Relaxed structures: MnFe2Pt

The amount of Pb in MnFe2Pt was varied, by putting it in place of one Pt atom (8-fold site) in cells of 32 and 16 atoms. In each cell the atoms and the lattice relaxed.

Pb substituting for Pt (8-fold site) in MnFe2Pt (Pmm2), 12.5% Pb, spin-polarized, relaxed in PBE:
{"group": "Fmm2", "cell": {"a": 8.192, "b": 13.007, "c": 16.406}, "sites": [["Fe", "8b", 0.25, 0.25, 0.1307], ["Fe", "8b", 0.25, 0.25, 0.3705], ["Fe", "8c", 0, 0.1254, 0.3732], ["Fe", "8c", 0, 0.1279, 0.8716], ["Fe", "8d", 0.2486, 0, 0.3709], ["Fe", "8d", 0.2495, 0, 0.6303], ["Fe", "16e", 0.2497, 0.1245, 0.2495], ["Mn", "8c", 0, 0.1245, 0.6255], ["Mn", "8c", 0, 0.1292, 0.1286], ["Mn", "16e", 0.2414, 0.1296, 0.5001], ["Pb", "4a", 0, 0, 0], ["Pt", "4a", 0, 0, 0.2503], ["Pt", "4a", 0, 0, 0.4984], ["Pt", "4a", 0, 0, 0.7506], ["Pt", "8c", 0, 0.2465, 0.9991], ["Pt", "8c", 0, 0.2489, 0.7506]]}

Pb substituting for Pt (8-fold site) in MnFe2Pt (Pmm2), 25% Pb, spin-polarized, relaxed in PBE:
16
Lattice="-3.9953 0 -3.5534 3.9953 0 -3.5534 0 -7.8362 3.5534" pbc="T T T"
Mn 0 -2.024 -5.23
Pb 0 -7.818 -3.553
Pt 0 -3.999 -3.553
Fe -2.007 -2.056 -3.553
Fe 2.007 -2.056 -3.553
Mn 0 -2.024 -1.877
Mn -1.998 -7.811 -1.777
Mn 1.998 -7.811 -1.777
Fe -1.998 -3.941 -1.777
Fe 1.998 -3.941 -1.777
Fe 0 -5.808 -1.675
Pt 0 -7.831 0
Fe -1.985 -5.792 0
Fe 1.985 -5.792 0
Pt 0 -3.85 0
Fe 0 -5.808 1.675
